Relaxed structures: Mg2PdAu6

In Mg2PdAu6, one Mg atom in 8 was replaced by Cd, Sn or Pb. All runs used one cell of 36 atoms, in which the atoms and the lattice relaxed.

Mg2PdAu6 (C2/m), relaxed in r2SCAN:
{"group": "C2/m", "cell": {"a": 12.449, "b": 3.955, "c": 6.565, "beta": 108.57}, "sites": [["Au", "4i", 0.104, 0, 0.6631], ["Au", "4i", 0.1649, 0.5, 0.0012], ["Au", "4i", 0.2192, 0, 0.3355], ["Mg", "4i", 0.0567, 0.5, 0.3155], ["Pd", "2a", 0, 0, 0]]}

Mg2PdAu6 (C2/m), relaxed in PBEsol:
{"group": "C2/m", "cell": {"a": 12.311, "b": 3.94, "c": 6.506, "beta": 108.51}, "sites": [["Au", "4i", 0.1051, 0, 0.6644], ["Au", "4i", 0.1658, 0.5, 0.0016], ["Au", "4i", 0.2196, 0, 0.3354], ["Mg", "4i", 0.0566, 0.5, 0.3166], ["Pd", "2a", 0, 0, 0]]}

Cd substituting for Mg in Mg2PdAu6 (C2/m), 1 in 8, relaxed in r2SCAN:
36
Lattice="-2.1112 3.9678 6.2204 -2.1112 -3.9678 6.2204 12.4643 0 0.0295" pbc="T T T"
Pd -0.001 0 0.002
Au 4.178 0 0.011
Au 8.287 0 0.036
Mg 6.269 0 1.977
Au 1.999 0 2.083
Au 10.456 0 2.125
Au 2.061 -1.999 4.139
Au 6.156 -2.024 4.141
Au -0.112 0 4.133
Au 2.061 1.999 4.139
Au 6.156 2.024 4.141
Cd 4.11 0 4.222
Au 8.325 0 4.165
Mg 10.31 -1.983 4.289
Mg 10.31 1.983 4.289
Au -0.067 -1.985 6.232
Pd 4.127 -1.993 6.24
Au 8.306 -1.987 6.243
Au 2.051 0 6.234
Au -0.067 1.985 6.232
Pd 4.127 1.993 6.24
Au 8.306 1.987 6.243
Au 6.202 0 6.271
Pd 10.35 0 6.251
Mg -2.077 -1.982 8.184
Mg 4.175 0 8.197
Mg -2.077 1.982 8.184
Au 2.122 -1.955 8.312
Au 6.146 -1.992 8.335
Au -0.088 0 8.309
Au 8.344 0 8.341
Au 2.122 1.955 8.312
Au 6.146 1.992 8.335
Au -2.219 0 10.344
Au 6.233 0 10.38
Mg 1.962 0 10.494

Cd substituting for Mg in Mg2PdAu6 (C2/m), 1 in 8, relaxed in PBEsol:
36
Lattice="-2.0856 3.95 6.1673 -2.0856 -3.95 6.1673 12.3202 0 0.0316" pbc="T T T"
Pd 0.002 0 0.001
Au 8.201 0 0.041
Mg 6.19 0 1.975
Au 1.987 0 2.065
Au 10.325 0 2.099
Au 2.042 -1.986 4.105
Au 6.093 -2.007 4.118
Au -0.097 0 4.104
Au 8.228 0 4.13
Au 2.042 1.986 4.105
Au 6.093 2.007 4.118
Mg 10.196 -1.976 4.246
Cd 4.067 0 4.182
Mg 10.196 1.976 4.246
Au -0.052 -1.976 6.18
Pd 4.078 -1.984 6.189
Au 8.199 -1.978 6.189
Au 2.02 0 6.179
Au 6.137 0 6.216
Pd 10.233 0 6.2
Au -0.052 1.976 6.18
Pd 4.078 1.984 6.189
Au 8.199 1.978 6.189
Mg -2.053 -1.974 8.121
Mg 4.123 0 8.136
Mg -2.053 1.974 8.121
Au 2.084 -1.951 8.236
Au -0.082 0 8.239
Au 2.084 1.951 8.236
Au 6.081 -1.981 8.264
Au 8.237 0 8.263
Au 6.081 1.981 8.264
Au -2.177 0 10.263
Au 6.152 0 10.294
Mg 1.945 0 10.399
Au -0.055 0 12.341

Sn substituting for Mg in Mg2PdAu6 (C2/m), 1 in 8, relaxed in r2SCAN:
36
Lattice="-2.1237 3.9699 6.2182 -2.1237 -3.9699 6.2182 12.5198 0 0.0232" pbc="T T T"
Au 8.316 0 0.027
Pd 12.513 0 0.024
Mg 6.31 0 1.959
Au 1.978 0 2.077
Au 10.505 0 2.116
Au 2.041 -2.007 4.135
Au 6.199 -2.03 4.139
Au -0.131 0 4.139
Au 2.041 2.007 4.135
Au 6.199 2.03 4.139
Au 8.365 0 4.156
Mg 10.354 -1.987 4.279
Sn 4.094 0 4.253
Mg 10.354 1.987 4.279
Au -0.082 -1.996 6.236
Pd 4.151 -1.961 6.208
Au 8.344 -1.996 6.231
Pd 10.392 0 6.238
Au -0.082 1.996 6.236
Pd 4.151 1.961 6.208
Au 8.344 1.996 6.231
Au 2.019 0 6.265
Au 6.271 0 6.307
Mg -2.097 -1.975 8.179
Mg 4.198 0 8.209
Mg -2.097 1.975 8.179
Au 2.148 -1.974 8.293
Au 6.17 -2.004 8.327
Au -0.082 0 8.307
Au 8.385 0 8.333
Au 2.148 1.974 8.293
Au 6.17 2.004 8.327
Au -2.236 0 10.337
Au 6.261 0 10.36
Mg 1.962 0 10.481
Au -0.035 0 12.435

Sn substituting for Mg in Mg2PdAu6 (C2/m), 1 in 8, relaxed in PBEsol:
36
Lattice="-2.0991 3.9478 6.1568 -2.0991 -3.9478 6.1568 12.4098 0 0.0349" pbc="T T T"
Au 8.258 0 0.034
Pd 12.403 0 0.034
Mg 6.257 0 1.954
Au 1.974 0 2.058
Au 10.405 0 2.1
Au 2.032 -1.993 4.098
Au 6.154 -2.009 4.112
Au -0.109 0 4.103
Au 8.293 0 4.123
Au 2.032 1.993 4.098
Au 6.154 2.009 4.112
Mg 10.271 -1.975 4.241
Sn 4.069 0 4.221
Mg 10.271 1.975 4.241
Au -0.062 -1.983 6.177
Pd 4.118 -1.957 6.162
Au 8.265 -1.985 6.176
Au 2.002 0 6.2
Au 6.225 0 6.243
Pd 10.307 0 6.188
Au -0.062 1.983 6.177
Pd 4.118 1.957 6.162
Au 8.265 1.985 6.176
Mg -2.073 -1.966 8.104
Mg 4.162 0 8.138
Mg -2.073 1.966 8.104
Au 2.117 -1.969 8.215
Au 6.131 -1.989 8.25
Au -0.075 0 8.227
Au 2.117 1.969 8.215
Au 6.131 1.989 8.25
Au 8.311 0 8.255
Au -2.197 0 10.246
Au 6.209 0 10.267
Mg 1.96 0 10.377
Au -0.041 0 12.314

Pb substituting for Mg in Mg2PdAu6 (C2/m), 1 in 8, relaxed in r2SCAN:
36
Lattice="-2.1324 3.9916 6.2379 -2.1324 -3.9916 6.2379 12.5221 0 0.0066" pbc="T T T"
Au 4.204 0 0.022
Au 8.341 0 0.028
Pd 12.507 0 0.008
Mg 6.321 0 1.95
Au 1.946 0 2.078
Au 10.506 0 2.112
Au 1.986 -2.054 4.142
Au 6.227 -2.113 4.134
Au 1.986 2.054 4.142
Au 6.227 2.113 4.134
Au -0.131 0 4.155
Pb 4.119 0 4.223
Au 8.319 0 4.163
Mg 10.348 -1.973 4.282
Mg 10.348 1.973 4.282
Pd 4.157 -2.017 6.247
Au 8.34 -2.007 6.236
Au 1.992 0 6.233
Pd 10.381 0 6.244
Pd 4.157 2.017 6.247
Au 8.34 2.007 6.236
Au -0.102 -2.008 6.266
Au 6.279 0 6.342
Au -0.102 2.008 6.266
Mg -2.116 -1.983 8.205
Mg 4.202 0 8.199
Mg -2.116 1.983 8.205
Au 6.177 -2.021 8.348
Au 2.146 -1.923 8.281
Au -0.101 0 8.327
Au 8.386 0 8.341
Au 2.146 1.923 8.281
Au 6.177 2.021 8.348
Au -2.289 0 10.39
Au 6.305 0 10.374
Mg 1.935 0 10.503

Pb substituting for Mg in Mg2PdAu6 (C2/m), 1 in 8, relaxed in PBEsol:
36
Lattice="-2.1024 3.9686 6.1696 -2.1024 -3.9686 6.1696 12.4077 0 0.0275" pbc="T T T"
Au 4.146 0 0.023
Au 8.275 0 0.041
Pd 12.394 0 0.027
Mg 6.263 0 1.954
Au 1.95 0 2.056
Au 10.401 0 2.102
Au 6.182 -2.081 4.112
Au 1.99 -2.035 4.102
Au -0.106 0 4.113
Au 8.258 0 4.13
Au 1.99 2.035 4.102
Au 6.182 2.081 4.112
Mg 10.266 -1.966 4.247
Pb 4.093 0 4.195
Mg 10.266 1.966 4.247
Au -0.076 -1.994 6.196
Pd 4.122 -2.007 6.196
Au 8.264 -1.996 6.184
Au 1.98 0 6.176
Pd 10.297 0 6.193
Au -0.076 1.994 6.196
Pd 4.122 2.007 6.196
Au 8.264 1.996 6.184
Au 6.239 0 6.27
Mg -2.084 -1.976 8.121
Mg 4.168 0 8.128
Mg -2.084 1.976 8.121
Au 2.113 -1.925 8.203
Au -0.094 0 8.237
Au 2.113 1.925 8.203
Au 6.138 -2.003 8.266
Au 8.314 0 8.264
Au 6.138 2.003 8.266
Au -2.233 0 10.283
Au 6.249 0 10.278
Mg 1.943 0 10.395
